Relaxed structures: Mn2FeSi

In Mn2FeSi, every Fe atom was replaced by Ni, Cu, Ru or Os. Each began in the structure of Mn2FeSi, and the atoms and the lattice relaxed within its symmetry.

Mn2OsSi (Pmmm), spin-polarized, relaxed in r2SCAN (VASP) (doubtful):
{"group": "Pmmm", "cell": {"a": 2.924, "b": 4.083, "c": 4.152}, "sites": [["Mn", "1a", 0, 0, 0], ["Mn", "1f", 0.5, 0.5, 0], ["Os", "1d", 0.5, 0, 0.5], ["Si", "1g", 0, 0.5, 0.5]]}

Mn2OsSi (Pmmm), held on the lattice of Mn2FeSi, spin-polarized, relaxed in PBEsol (our DFT code):
{"group": "Pmmm", "cell": {"a": 2.814, "b": 3.855, "c": 3.917}, "sites": [["Mn", "1a", 0, 0, 0], ["Mn", "1f", 0.5, 0.5, 0], ["Os", "1d", 0.5, 0, 0.5], ["Si", "1g", 0, 0.5, 0.5]]}
